Relaxed structures: BaPt2AsSb

Films of BaPt2AsSb were cut with (010) or (100) faces. Each has the bulk's composition, and bare surfaces. Indices refer to the conventional cell of the ordered crystal (P21/m). The in-plane lattice was held at the bulk's, and all atoms relaxed.

BaPt2AsSb (P21/m), relaxed in PBEsol (VASP):
{"group": "P2_1/m", "cell": {"a": 4.686, "b": 4.627, "c": 10.181, "beta": 91.63}, "sites": [["As", "2e", 0.2499, 0.25, 0.4999], ["Ba", "2e", 0.2416, 0.75, 0.2628], ["Pt", "2e", 0.1973, 0.25, 0.9971], ["Pt", "2e", 0.2544, 0.75, 0.6026], ["Sb", "2e", 0.2892, 0.75, 0.871]]}

The (100) surface of BaPt2AsSb (P21/m), 9.4 Å film, relaxed in r2SCAN (VASP):
20
Lattice="4.6784 0 0 0 10.263 0 0 0 20.3932" pbc="T T F"
Sb 1.17 1.147 6.344
Ba 1.17 7.381 6.644
As 3.509 4.817 6.679
Pt 1.17 3.865 6.912
Pt 3.509 10.234 6.959
Pt 1.17 10.052 8.664
Ba 3.509 2.442 8.981
As 1.17 5.071 9.044
Pt 3.509 5.989 9.013
Sb 3.509 8.821 9.228
Sb 1.17 1.038 11.165
As 3.509 4.788 11.349
Pt 1.17 3.869 11.38
Ba 1.17 7.416 11.412
Pt 3.509 10.07 11.73
Pt 1.17 9.888 13.435
Pt 3.509 5.993 13.481
Ba 3.509 2.477 13.749
As 1.17 5.041 13.714
Sb 3.509 8.711 14.049

The (100) surface of BaPt2AsSb (P21/m), 9.4 Å film, relaxed in PBEsol (VASP):
20
Lattice="4.6267 0 0 0 10.1807 0 0 0 20.3932" pbc="T T F"
Sb 1.157 1.167 6.371
As 3.47 4.789 6.718
Ba 1.157 7.333 6.713
Pt 1.157 3.829 6.931
Pt 3.47 10.161 6.994
Pt 1.157 9.983 8.681
Ba 3.47 2.422 8.989
Pt 3.47 5.981 9.023
As 1.157 5.025 9.074
Sb 3.47 8.735 9.251
Sb 1.157 1.044 11.142
As 3.47 4.754 11.319
Pt 1.157 3.798 11.37
Ba 1.157 7.357 11.404
Pt 3.47 9.977 11.713
Pt 1.157 9.799 13.399
Pt 3.47 5.95 13.462
Ba 3.47 2.446 13.68
As 1.157 4.991 13.675
Sb 3.47 8.613 14.023
